Relaxed structures: Ti2Ni2Ga

Films of Ti2Ni2Ga were cut with (100) or (101) faces. Each has the bulk's composition, and bare surfaces. Indices refer to the conventional cell of the ordered crystal (P4/mbm). The in-plane lattice was held at the bulk's, and all atoms relaxed.

Ti2Ni2Ga (P4/mbm), relaxed in r2SCAN+rVV10:
{"group": "P4/mbm", "cell": {"a": 6.686, "c": 3.026}, "sites": [["Ga", "2b", 0, 0, 0.5], ["Ni", "4h", 0.128, 0.372, 0.5], ["Ti", "4g", 0.1709, 0.6709, 0]]}

The (100) surface of Ti2Ni2Ga (P4/mbm), 10.0 Å film, relaxed in r2SCAN:
15
Lattice="6.705 0 0 0 3.0358 0 0 0 21.9441" pbc="T T F"
Ti 4.56 0 6.674
Ni 2.503 1.518 6.767
Ga 0.047 1.518 7.645
Ni 4.221 1.518 8.451
Ti 2.214 0 8.753
Ti 5.548 0 9.862
Ni 0.862 1.518 10.114
Ga 3.353 1.518 10.972
Ni 5.843 1.518 11.83
Ti 1.157 0 12.082
Ti 4.491 0 13.191
Ni 2.484 1.518 13.493
Ga 6.658 1.518 14.3
Ni 4.202 1.518 15.177
Ti 2.145 0 15.271

The (100) surface of Ti2Ni2Ga (P4/mbm), 10.0 Å film, relaxed in PBEsol:
15
Lattice="6.6732 0 0 0 3.0201 0 0 0 21.9441" pbc="T T F"
Ti 4.534 0 6.687
Ni 2.484 1.51 6.791
Ga 0.044 1.51 7.662
Ni 4.199 1.51 8.461
Ti 2.209 0 8.765
Ti 5.52 0 9.866
Ni 0.856 1.51 10.118
Ga 3.337 1.51 10.972
Ni 5.818 1.51 11.826
Ti 1.153 0 12.078
Ti 4.464 0 13.179
Ni 2.475 1.51 13.483
Ga 6.629 1.51 14.282
Ni 4.189 1.51 15.154
Ti 2.14 0 15.257

The (100) surface of Ti2Ni2Ga (P4/mbm), 10.0 Å film, relaxed in r2SCAN+rVV10:
15
Lattice="6.6863 0 0 0 3.026 0 0 0 21.9441" pbc="T T F"
Ti 4.548 0 6.672
Ni 2.493 1.513 6.773
Ga 0.048 1.513 7.655
Ni 4.21 1.513 8.453
Ti 2.21 0 8.76
Ti 5.531 0 9.863
Ni 0.86 1.513 10.117
Ga 3.343 1.513 10.972
Ni 5.826 1.513 11.827
Ti 1.156 0 12.081
Ti 4.477 0 13.184
Ni 2.477 1.513 13.491
Ga 6.639 1.513 14.289
Ni 4.194 1.513 15.171
Ti 2.139 0 15.272

The (101) surface of Ti2Ni2Ga (P4/mbm), 9.6 Å film, relaxed in r2SCAN:
35
Lattice="6.705 0 0 0 7.3603 0 0 0 22.1907" pbc="T T F"
Ti 5.614 1.991 6.634
Ni 2.304 6.379 6.61
Ga 6.686 6.845 7.082
Ni 4.31 0.216 7.198
Ti 1.27 4.364 7.569
Ni 0.894 1.732 7.928
Ti 4.46 5.242 7.942
Ga 3.319 2.487 8.27
Ni 5.848 3.372 8.425
Ti 2.301 7.189 8.746
Ti 5.451 0.88 9.294
Ni 2.52 4.664 9.526
Ga 6.687 5.551 9.717
Ti 0.986 2.895 10.165
Ni 4.214 6.24 10.208
Ni 0.844 0.473 10.546
Ti 4.59 3.747 10.602
Ga 3.353 1.178 11.095
Ni 5.861 1.882 11.644
Ti 2.115 5.968 11.588
Ni 2.491 3.475 11.983
Ti 5.719 6.821 12.026
Ga 0.018 4.165 12.474
Ni 4.185 5.051 12.664
Ti 1.254 1.475 12.897
Ti 4.404 2.527 13.444
Ni 0.857 6.344 13.765
Ga 3.386 7.228 13.921
Ti 2.245 4.473 14.249
Ni 5.811 0.623 14.263
Ti 5.435 5.351 14.622
Ni 2.395 2.139 14.992
Ga 0.019 2.87 15.108
Ti 1.091 0.364 15.557
Ni 4.401 3.337 15.581

The (101) surface of Ti2Ni2Ga (P4/mbm), 9.6 Å film, relaxed in PBEsol:
35
Lattice="6.6732 0 0 0 7.3248 0 0 0 22.1907" pbc="T T F"
Ni 2.296 6.316 6.629
Ti 5.586 1.974 6.657
Ga 6.65 6.791 7.108
Ni 4.276 0.2 7.216
Ti 1.264 4.325 7.587
Ni 0.891 1.709 7.949
Ti 4.44 5.2 7.956
Ga 3.301 2.464 8.285
Ni 5.824 3.336 8.458
Ti 2.293 7.144 8.763
Ti 5.422 0.863 9.3
Ni 2.51 4.639 9.533
Ga 6.657 5.519 9.722
Ti 0.981 2.879 10.176
Ni 4.192 6.203 10.213
Ni 0.839 0.471 10.552
Ti 4.574 3.722 10.601
Ga 3.337 1.172 11.095
Ni 5.834 1.873 11.639
Ti 2.099 5.947 11.589
Ni 2.481 3.466 11.977
Ti 5.693 6.79 12.015
Ga 0.016 4.149 12.469
Ni 4.163 5.029 12.658
Ti 1.252 1.481 12.891
Ti 4.38 2.524 13.428
Ni 0.849 6.333 13.732
Ga 3.372 7.205 13.906
Ni 5.782 0.635 14.241
Ti 2.233 4.469 14.235
Ti 5.409 5.344 14.603
Ni 2.397 2.144 14.975
Ga 0.023 2.877 15.083
Ti 1.088 0.37 15.533
Ni 4.377 3.353 15.562

The (101) surface of Ti2Ni2Ga (P4/mbm), 9.6 Å film, relaxed in r2SCAN+rVV10:
35
Lattice="6.6863 0 0 0 7.3392 0 0 0 22.1907" pbc="T T F"
Ti 5.596 1.991 6.638
Ni 2.294 6.366 6.616
Ga 6.662 6.823 7.094
Ni 4.291 0.221 7.206
Ti 1.267 4.351 7.57
Ni 0.894 1.724 7.932
Ti 4.447 5.225 7.945
Ga 3.309 2.48 8.282
Ni 5.832 3.36 8.436
Ti 2.294 7.166 8.756
Ti 5.436 0.876 9.297
Ni 2.512 4.651 9.529
Ga 6.668 5.534 9.72
Ti 0.986 2.885 10.166
Ni 4.203 6.222 10.21
Ni 0.842 0.471 10.55
Ti 4.578 3.736 10.602
Ga 3.343 1.174 11.095
Ni 5.845 1.878 11.641
Ti 2.108 5.952 11.589
Ni 2.484 3.465 11.981
Ti 5.7 6.803 12.024
Ga 0.018 4.154 12.471
Ni 4.174 5.037 12.662
Ti 1.25 1.473 12.894
Ti 4.392 2.521 13.435
Ni 0.854 6.328 13.754
Ga 3.377 7.208 13.909
Ti 2.24 4.462 14.246
Ni 5.793 0.624 14.258
Ti 5.42 5.337 14.621
Ni 2.395 2.128 14.984
Ga 0.024 2.865 15.097
Ti 1.09 0.357 15.553
Ni 4.392 3.321 15.575
